Relaxed structures: Y3Sc2Al2N7

In Y3Sc2Al2N7, one Y atom in 9 (site 2 of 2) was replaced by Zr or Lu. All runs used one cell of 42 atoms, in which the atoms and the lattice relaxed.

Y3Sc2Al2N7 (started in R-3m), relaxed in SOGGA (VASP):
{"group": "C2/m", "cell": {"a": 5.566, "b": 3.214, "c": 18.274, "beta": 95.84}, "sites": [["Al", "4i", 0.0672, 0.5, 0.7016], ["N", "2d", 0, 0.5, 0.5], ["N", "4i", 0.0793, 0, 0.2377], ["N", "4i", 0.1402, 0.5, 0.9204], ["N", "4i", 0.2135, 0, 0.6403], ["Sc", "4i", 0.1431, 0, 0.4295], ["Y", "2a", 0, 0, 0], ["Y", "4i", 0.2199, 0.5, 0.1592]]}

Y3Sc2Al2N7 (R-3m), relaxed in r2SCAN+SOC (our DFT code):
{"group": "R-3m", "cell": {"a": 3.234, "c": 55.021}, "sites": [["Al", "6c", 0, 0, 0.0671], ["N", "3a", 0, 0, 0], ["N", "6c", 0, 0, 0.1401], ["N", "6c", 0, 0, 0.2866], ["N", "6c", 0, 0, 0.4207], ["Sc", "6c", 0, 0, 0.3568], ["Y", "3b", 0, 0, 0.5], ["Y", "6c", 0, 0, 0.2198]]}

Y3Sc2Al2N7 (started in R-3m), relaxed in HSE06 (our DFT code):
{"group": "C2/m", "cell": {"a": 5.588, "b": 3.226, "c": 18.373, "beta": 95.81}, "sites": [["Al", "4i", 0.0673, 0.5, 0.7016], ["N", "2d", 0, 0.5, 0.5], ["N", "4i", 0.079, 0, 0.2376], ["N", "4i", 0.1402, 0.5, 0.9205], ["N", "4i", 0.2134, 0, 0.6403], ["Sc", "4i", 0.1431, 0, 0.4294], ["Y", "2a", 0, 0, 0], ["Y", "4i", 0.2197, 0.5, 0.1592]]}

Zr substituting for Y (site 2 of 2) in Y3Sc2Al2N7 (R-3m), 1 in 9, relaxed in r2SCAN (our DFT code):
42
Lattice="-4.8331 -2.7904 0.0028 -0.0013 -5.5784 0.0014 1.603 0.9255 18.2929" pbc="T T T"
N -3.226 -3.72 1.436
N -0.003 -3.721 1.435
N -1.614 -0.932 1.42
Y -1.611 -4.647 2.891
Y -3.219 -1.858 2.891
Y 0.002 -1.859 2.889
N -3.224 -5.581 4.366
N -1.614 -2.79 4.365
N -0.004 -0.002 4.361
Al -3.226 -3.721 5.45
Al -0.004 -3.721 5.448
Al -1.612 -0.931 5.449
N -1.616 -4.652 6.596
N -3.228 -1.864 6.596
N -0.005 -1.861 6.594
Sc -3.227 -5.581 7.85
Sc -1.616 -2.792 7.848
Sc -0.004 -0.002 7.854
N -3.226 -3.722 9.175
N -0.005 -3.72 9.173
N -1.616 -0.933 9.173
Sc -1.627 -4.644 10.439
Sc -3.214 -1.856 10.439
Sc -0.004 -1.875 10.437
N -0.004 -0.002 11.73
N -3.226 -5.581 11.774
N -1.614 -2.792 11.772
Al -0.006 -3.803 12.84
Al -3.298 -3.683 12.841
Al -1.546 -0.893 12.84
N -1.532 -4.701 13.995
N -3.312 -1.912 13.993
N -0.006 -1.764 13.994
Y -1.622 -2.795 15.35
Y -3.233 -5.585 15.351
Zr -0.01 -0.006 15.485
N -0.007 -3.801 16.759
N -3.297 -3.684 16.76
N -1.553 -0.897 16.762
Y -1.629 -4.647 18.285
Y -3.22 -1.859 18.285
Y -0.007 -1.875 18.283

Zr substituting for Y (site 2 of 2) in Y3Sc2Al2N7 (R-3m), 1 in 9, relaxed in PBEsol (our DFT code) (doubtful: it relaxed to a cell whose proportions differ from the given one's by over 8%):
42
Lattice="-4.8106 -2.7774 0.0033 -0.0016 -5.5521 0.0016 1.5943 0.9205 18.167" pbc="T T T"
N -3.211 -3.703 1.425
N -0.003 -3.704 1.424
N -1.606 -0.927 1.409
Y -1.603 -4.625 2.871
Y 0.002 -1.85 2.869
Y -3.203 -1.849 2.871
N -3.21 -5.555 4.332
N -1.607 -2.777 4.331
N -0.004 -0.002 4.325
Al -3.211 -3.704 5.414
Al -0.004 -3.704 5.412
Al -1.606 -0.927 5.413
N -1.609 -4.631 6.556
N -3.213 -1.855 6.556
N -0.006 -1.853 6.554
Sc -3.213 -5.555 7.8
Sc -1.609 -2.78 7.798
Sc -0.004 -0.002 7.8
N -3.212 -3.705 9.111
N -0.006 -3.703 9.11
N -1.609 -0.929 9.11
Sc -1.617 -4.625 10.366
Sc -0.005 -1.862 10.364
Sc -3.204 -1.85 10.366
N -0.005 -0.003 11.64
N -3.212 -5.555 11.689
N -1.607 -2.779 11.687
Al -0.007 -3.767 12.751
Al -3.268 -3.675 12.753
Al -1.555 -0.898 12.751
N -1.533 -4.676 13.903
N -3.291 -1.9 13.901
N -0.007 -1.764 13.901
Y -1.616 -2.783 15.25
Y -3.22 -5.56 15.252
Zr -0.012 -0.007 15.371
N -0.008 -3.783 16.646
N -3.282 -3.667 16.647
N -1.548 -0.894 16.649
Y -1.622 -4.627 18.158
Y -3.207 -1.851 18.159
Y -0.009 -1.866 18.156

Zr substituting for Y (site 2 of 2) in Y3Sc2Al2N7 (R-3m), 1 in 9, relaxed in SOGGA (VASP):
42
Lattice="-4.8026 -2.7728 0.0029 -0.0012 -5.5434 0.0014 1.5927 0.9196 18.133" pbc="T T T"
N -3.206 -3.697 1.422
N -0.003 -3.698 1.42
N -1.604 -0.926 1.405
Y -1.599 -4.618 2.864
Y -3.197 -1.846 2.865
Y 0.003 -1.847 2.863
N -3.204 -5.546 4.32
N -1.604 -2.773 4.318
N -0.004 -0.003 4.313
Al -3.206 -3.698 5.399
Al -0.004 -3.698 5.398
Al -1.603 -0.926 5.398
N -1.605 -4.623 6.536
N -3.207 -1.852 6.536
N -0.005 -1.849 6.535
Sc -3.207 -5.546 7.783
Sc -1.605 -2.775 7.781
Sc -0.004 -0.002 7.783
N -3.206 -3.699 9.093
N -0.005 -3.698 9.092
N -1.605 -0.927 9.092
Sc -1.612 -4.618 10.349
Sc -0.004 -1.858 10.348
Sc -3.199 -1.847 10.349
N -0.004 -0.002 11.624
N -3.206 -5.546 11.673
N -1.604 -2.774 11.671
Al -0.006 -3.756 12.732
Al -3.257 -3.67 12.733
Al -1.557 -0.899 12.733
N -1.531 -4.667 13.879
N -3.281 -1.894 13.876
N -0.006 -1.763 13.877
Y -3.213 -5.55 15.226
Y -1.612 -2.778 15.225
Zr -0.011 -0.006 15.339
N -0.006 -3.776 16.616
N -3.274 -3.661 16.617
N -1.545 -0.892 16.619
Y -1.618 -4.619 18.124
Y -0.007 -1.862 18.122
Y -3.2 -1.848 18.124

Zr substituting for Y (site 2 of 2) in Y3Sc2Al2N7 (R-3m), 1 in 9, relaxed in r2SCAN+SOC (our DFT code):
42
Lattice="-4.8332 -2.7904 0.0029 -0.0015 -5.5783 0.0014 1.603 0.9255 18.2927" pbc="T T T"
N -3.226 -3.721 1.436
N -0.003 -3.721 1.435
N -1.613 -0.931 1.42
Y -1.611 -4.647 2.891
Y -3.219 -1.859 2.891
Y 0.002 -1.859 2.889
N -3.224 -5.581 4.366
N -1.614 -2.79 4.364
N -0.004 -0.002 4.361
Al -3.226 -3.721 5.45
Al -0.004 -3.721 5.448
Al -1.612 -0.931 5.448
N -1.616 -4.652 6.596
N -3.228 -1.864 6.595
N -0.005 -1.861 6.594
Sc -3.227 -5.581 7.85
Sc -1.616 -2.792 7.848
Sc -0.004 -0.002 7.854
N -3.226 -3.722 9.174
N -0.005 -3.72 9.173
N -1.616 -0.933 9.173
Sc -1.627 -4.644 10.438
Sc -3.214 -1.856 10.439
Sc -0.004 -1.875 10.437
N -0.004 -0.002 11.73
N -3.226 -5.58 11.774
N -1.614 -2.791 11.772
Al -0.007 -3.802 12.84
Al -3.298 -3.683 12.841
Al -1.546 -0.893 12.839
N -1.533 -4.701 13.995
N -3.312 -1.912 13.993
N -0.006 -1.764 13.994
Y -1.622 -2.795 15.35
Y -3.233 -5.585 15.351
Zr -0.01 -0.006 15.485
N -0.007 -3.801 16.759
N -3.297 -3.684 16.76
N -1.553 -0.897 16.762
Y -1.629 -4.648 18.285
Y -3.22 -1.859 18.285
Y -0.008 -1.875 18.283

Lu substituting for Y (site 2 of 2) in Y3Sc2Al2N7 (R-3m), 1 in 9, relaxed in r2SCAN (our DFT code) (doubtful):
42
Lattice="-4.8403 -2.7945 0 0.0002 -5.5894 0 1.6136 0.9316 18.3203" pbc="T T T"
N -3.227 -3.726 1.447
N 0 -3.726 1.447
N -1.614 -0.932 1.445
Y -1.613 -4.658 2.911
Y -3.227 -1.863 2.911
Y 0 -1.863 2.911
N -3.227 -5.589 4.358
N -1.614 -2.795 4.358
N 0 0 4.358
Al -3.227 -3.726 5.466
Al 0 -3.727 5.466
Al -1.613 -0.931 5.467
N -1.613 -4.658 6.589
N -3.227 -1.863 6.589
N 0 -1.863 6.589
Sc -3.227 -5.589 7.87
Sc -1.613 -2.795 7.87
Sc 0 0 7.872
N -3.226 -3.726 9.167
N 0 -3.726 9.167
N -1.614 -0.932 9.167
Sc -1.619 -4.655 10.46
Sc -3.221 -1.86 10.46
Sc 0 -1.869 10.46
N 0 0 11.733
N -3.227 -5.589 11.751
N -1.613 -2.795 11.751
Al 0 -3.765 12.864
Al -3.26 -3.707 12.864
Al -1.58 -0.912 12.864
N -1.578 -4.678 13.978
N -3.261 -1.883 13.978
N 0 -1.823 13.978
Y -3.227 -5.589 15.385
Y -1.613 -2.795 15.385
Lu 0 0 15.43
N -3.243 -3.717 16.842
N 0 -3.745 16.842
N -1.597 -0.922 16.842
Y -1.615 -4.657 18.303
Y -3.225 -1.862 18.303
Y 0 -1.865 18.304

Lu substituting for Y (site 2 of 2) in Y3Sc2Al2N7 (R-3m), 1 in 9, relaxed in PBEsol (our DFT code) (doubtful: it relaxed to a cell whose proportions differ from the given one's by over 8%):
42
Lattice="-4.8197 -2.7827 -0.0001 0.0001 -5.5655 0 1.6067 0.9277 18.1883" pbc="T T T"
N -3.213 -3.71 1.436
N 0 -3.71 1.436
N -1.607 -0.928 1.435
Y -1.607 -4.638 2.888
Y -3.213 -1.855 2.888
Y -0.001 -1.855 2.888
N -3.213 -5.565 4.321
N -1.607 -2.783 4.321
N 0 0 4.321
Al -3.213 -3.71 5.428
Al 0 -3.71 5.428
Al -1.606 -0.927 5.428
N -1.606 -4.638 6.548
N -3.213 -1.855 6.548
N 0 -1.855 6.548
Sc -3.213 -5.565 7.815
Sc -1.606 -2.783 7.815
Sc 0 0 7.816
N -3.212 -3.711 9.101
N 0 -3.709 9.101
N -1.607 -0.928 9.101
Sc -1.609 -4.636 10.383
Sc -3.21 -1.853 10.383
Sc 0 -1.858 10.383
N 0 0 11.645
N -3.213 -5.565 11.659
N -1.606 -2.783 11.659
Al -3.236 -3.697 12.77
Al 0 -3.737 12.77
Al -1.583 -0.914 12.77
N -1.571 -4.658 13.882
N -3.248 -1.875 13.882
N 0 -1.814 13.882
Y -3.213 -5.565 15.277
Y -1.607 -2.783 15.277
Lu 0 0 15.319
N -3.229 -3.701 16.721
N 0 -3.728 16.721
N -1.591 -0.918 16.721
Y -1.608 -4.637 18.172
Y -3.212 -1.854 18.172
Y 0 -1.857 18.172

Lu substituting for Y (site 2 of 2) in Y3Sc2Al2N7 (R-3m), 1 in 9, relaxed in SOGGA (VASP):
42
Lattice="-4.8119 -2.7782 -0.0009 0 -5.5564 -0.0004 1.6064 0.9275 18.1568" pbc="T T T"
N -3.207 -3.704 1.434
N 0.001 -3.704 1.434
N -1.603 -0.926 1.433
Y -1.604 -4.631 2.881
Y -3.208 -1.852 2.881
Y -0.001 -1.852 2.882
N -3.207 -5.556 4.313
N -1.603 -2.778 4.313
N 0.001 0.001 4.314
Al -3.207 -3.703 5.413
Al 0.001 -3.704 5.413
Al -1.603 -0.925 5.414
N -1.603 -4.63 6.531
N -3.207 -1.851 6.531
N 0.001 -1.851 6.531
Sc -3.207 -5.556 7.798
Sc -1.603 -2.777 7.798
Sc 0.001 0.001 7.801
N -3.206 -3.704 9.084
N 0.001 -3.703 9.084
N -1.603 -0.926 9.084
Sc -1.607 -4.627 10.366
Sc 0.001 -1.856 10.367
Sc -3.203 -1.849 10.366
N -3.207 -5.556 11.643
N -1.603 -2.777 11.643
N 0.001 0.001 11.627
Al -3.23 -3.689 12.752
Al 0.002 -3.731 12.752
Al -1.578 -0.911 12.752
N -1.572 -4.647 13.856
N -3.236 -1.869 13.856
N 0.002 -1.817 13.857
Y -3.205 -5.555 15.252
Y -1.601 -2.777 15.253
Lu 0.003 0.002 15.294
N -3.221 -3.695 16.692
N 0.002 -3.72 16.693
N -1.588 -0.917 16.693
Y -1.603 -4.628 18.141
Y 0.002 -1.852 18.141
Y -3.204 -1.85 18.141

Lu substituting for Y (site 2 of 2) in Y3Sc2Al2N7 (R-3m), 1 in 9, relaxed in r2SCAN+SOC (our DFT code):
42
Lattice="-4.8418 -2.7954 -0.0001 0.0001 -5.5909 -0.0001 1.6142 0.932 18.3148" pbc="T T T"
N -3.228 -3.727 1.446
N 0 -3.727 1.446
N -1.614 -0.932 1.444
Y -1.614 -4.659 2.909
Y -3.228 -1.863 2.908
Y 0 -1.864 2.909
N -3.228 -5.591 4.354
N -1.614 -2.796 4.354
N 0 0 4.354
Al -3.228 -3.727 5.465
Al 0 -3.728 5.465
Al -1.613 -0.931 5.465
N -1.613 -4.659 6.588
N -3.228 -1.864 6.588
N 0 -1.863 6.588
Sc -3.228 -5.591 7.867
Sc -1.614 -2.795 7.867
Sc 0 0 7.871
N -3.227 -3.728 9.164
N 0 -3.726 9.164
N -1.614 -0.932 9.164
Sc -1.619 -4.656 10.457
Sc -3.222 -1.86 10.457
Sc 0 -1.87 10.457
N -3.228 -5.591 11.746
N -1.614 -2.795 11.746
N 0 0 11.731
Al 0 -3.767 12.86
Al -3.262 -3.707 12.86
Al -1.579 -0.912 12.86
N -1.576 -4.681 13.977
N -3.265 -1.885 13.977
N 0 -1.82 13.977
Y -3.227 -5.591 15.38
Y -1.614 -2.795 15.38
Lu 0 0 15.429
N -3.244 -3.717 16.837
N 0 -3.746 16.837
N -1.597 -0.922 16.837
Y -1.615 -4.658 18.298
Y -3.226 -1.863 18.298
Y 0 -1.865 18.298
